Relaxed structures: Co2MnGa

In Co2MnGa, one Mn atom in 8 was replaced by Sn, Pb or Bi. All runs used one cell of 32 atoms, in which the atoms and the lattice relaxed.

Sn substituting for Mn in Co2MnGa (Fm-3m), 1 in 8, spin-polarized, relaxed in r2SCAN:
{"group": "Fm-3m", "cell": {"a": 11.457}, "sites": [["Co", "32f", 0.1255, 0.1255, 0.3745], ["Co", "32f", 0.1267, 0.1267, 0.1267], ["Ga", "8c", 0.25, 0.25, 0.25], ["Ga", "24e", 0, 0, 0.2563], ["Mn", "4b", 0, 0, 0.5], ["Mn", "24d", 0, 0.25, 0.25], ["Sn", "4a", 0, 0, 0]]}

Sn substituting for Mn in Co2MnGa (Fm-3m), 1 in 8, spin-polarized, relaxed in PBEsol:
{"group": "Fm-3m", "cell": {"a": 11.354}, "sites": [["Co", "32f", 0.1258, 0.1258, 0.3742], ["Co", "32f", 0.1276, 0.1276, 0.1276], ["Ga", "8c", 0.25, 0.25, 0.25], ["Ga", "24e", 0, 0, 0.2559], ["Mn", "4b", 0, 0, 0.5], ["Mn", "24d", 0, 0.25, 0.25], ["Sn", "4a", 0, 0, 0]]}

Sn substituting for Mn in Co2MnGa (Fm-3m), 1 in 8, spin-polarized, relaxed in r2SCAN+rVV10:
{"group": "Fm-3m", "cell": {"a": 11.414}, "sites": [["Co", "32f", 0.1255, 0.1255, 0.3745], ["Co", "32f", 0.1268, 0.1268, 0.1268], ["Ga", "8c", 0.25, 0.25, 0.25], ["Ga", "24e", 0, 0, 0.2561], ["Mn", "4b", 0, 0, 0.5], ["Mn", "24d", 0, 0.25, 0.25], ["Sn", "4a", 0, 0, 0]]}

Pb substituting for Mn in Co2MnGa (Fm-3m), 1 in 8, spin-polarized, relaxed in r2SCAN:
{"group": "Fm-3m", "cell": {"a": 11.503}, "sites": [["Co", "32f", 0.1256, 0.1256, 0.3744], ["Co", "32f", 0.1274, 0.1274, 0.1274], ["Ga", "8c", 0.25, 0.25, 0.25], ["Ga", "24e", 0, 0, 0.2588], ["Mn", "4b", 0, 0, 0.5], ["Mn", "24d", 0, 0.25, 0.25], ["Pb", "4a", 0, 0, 0]]}

Pb substituting for Mn in Co2MnGa (Fm-3m), 1 in 8, spin-polarized, relaxed in PBEsol:
{"group": "Fm-3m", "cell": {"a": 11.387}, "sites": [["Co", "32f", 0.1259, 0.1259, 0.3741], ["Co", "32f", 0.129, 0.129, 0.129], ["Ga", "8c", 0.25, 0.25, 0.25], ["Ga", "24e", 0, 0, 0.2575], ["Mn", "4b", 0, 0, 0.5], ["Mn", "24d", 0, 0.25, 0.25], ["Pb", "4a", 0, 0, 0]]}

Pb substituting for Mn in Co2MnGa (Fm-3m), 1 in 8, spin-polarized, relaxed in r2SCAN+rVV10:
{"group": "Fm-3m", "cell": {"a": 11.462}, "sites": [["Co", "32f", 0.1256, 0.1256, 0.3744], ["Co", "32f", 0.1275, 0.1275, 0.1275], ["Ga", "8c", 0.25, 0.25, 0.25], ["Ga", "24e", 0, 0, 0.2585], ["Mn", "4b", 0, 0, 0.5], ["Mn", "24d", 0, 0.25, 0.25], ["Pb", "4a", 0, 0, 0]]}

Bi substituting for Mn in Co2MnGa (Fm-3m), 1 in 8, spin-polarized, relaxed in r2SCAN:
{"group": "Fm-3m", "cell": {"a": 11.509}, "sites": [["Bi", "4a", 0, 0, 0], ["Co", "32f", 0.1258, 0.1258, 0.3742], ["Co", "32f", 0.1275, 0.1275, 0.1275], ["Ga", "8c", 0.25, 0.25, 0.25], ["Ga", "24e", 0, 0, 0.2597], ["Mn", "4b", 0, 0, 0.5], ["Mn", "24d", 0, 0.25, 0.25]]}

Bi substituting for Mn in Co2MnGa (Fm-3m), 1 in 8, spin-polarized, relaxed in PBEsol:
{"group": "Fm-3m", "cell": {"a": 11.402}, "sites": [["Bi", "4a", 0, 0, 0], ["Co", "32f", 0.1261, 0.1261, 0.3739], ["Co", "32f", 0.1284, 0.1284, 0.1284], ["Ga", "8c", 0.25, 0.25, 0.25], ["Ga", "24e", 0, 0, 0.259], ["Mn", "4b", 0, 0, 0.5], ["Mn", "24d", 0, 0.25, 0.25]]}

Bi substituting for Mn in Co2MnGa (Fm-3m), 1 in 8, spin-polarized, relaxed in r2SCAN+rVV10:
{"group": "Fm-3m", "cell": {"a": 11.465}, "sites": [["Bi", "4a", 0, 0, 0], ["Co", "32f", 0.1258, 0.1258, 0.3742], ["Co", "32f", 0.1276, 0.1276, 0.1276], ["Ga", "8c", 0.25, 0.25, 0.25], ["Ga", "24e", 0, 0, 0.2593], ["Mn", "4b", 0, 0, 0.5], ["Mn", "24d", 0, 0.25, 0.25]]}
